Relaxed structures: MnFe2Co3

In MnFe2Co3, every Fe atom was replaced by Ni, Ru or Pt. Each began in the structure of MnFe2Co3, and the atoms and the lattice relaxed within its symmetry.

MnFe2Co3 (C2/m), spin-polarized, relaxed in r2SCAN:
{"group": "C2/m", "cell": {"a": 8.982, "b": 2.852, "c": 5.696, "beta": 107.84}, "sites": [["Co", "2a", 0, 0, 0], ["Co", "4i", 0.1703, 0.5, 0.3315], ["Fe", "4i", 0.1696, 0.5, 0.8408], ["Mn", "2c", 0, 0, 0.5]]}

MnRu2Co3 (C2/m), spin-polarized, relaxed in r2SCAN (doubtful):
{"group": "C2/m", "cell": {"a": 8.577, "b": 2.647, "c": 7.35, "beta": 114.69}, "sites": [["Co", "2a", 0, 0, 0], ["Co", "4i", 0.1672, 0.5, 0.3293], ["Mn", "2c", 0, 0, 0.5], ["Ru", "4i", 0.1672, 0.5, 0.8385]]}

MnRu2Co3 (C2/m), held on the lattice of MnFe2Co3, spin-polarized, relaxed in PBEsol:
{"group": "C2/m", "cell": {"a": 8.865, "b": 2.774, "c": 5.619, "beta": 107.84}, "sites": [["Co", "2a", 0, 0, 0], ["Co", "4i", 0.1539, 0.5, 0.3484], ["Mn", "2c", 0, 0, 0.5], ["Ru", "4i", 0.1723, 0.5, 0.8169]]}

MnRu2Co3 (C2/m), held on the lattice of MnFe2Co3, spin-polarized, relaxed in r2SCAN (doubtful):
{"group": "C2/m", "cell": {"a": 8.982, "b": 2.851, "c": 5.697, "beta": 107.84}, "sites": [["Co", "2a", 0, 0, 0], ["Co", "4i", 0.163, 0.5, 0.3378], ["Mn", "2c", 0, 0, 0.5], ["Ru", "4i", 0.1666, 0.5, 0.8272]]}
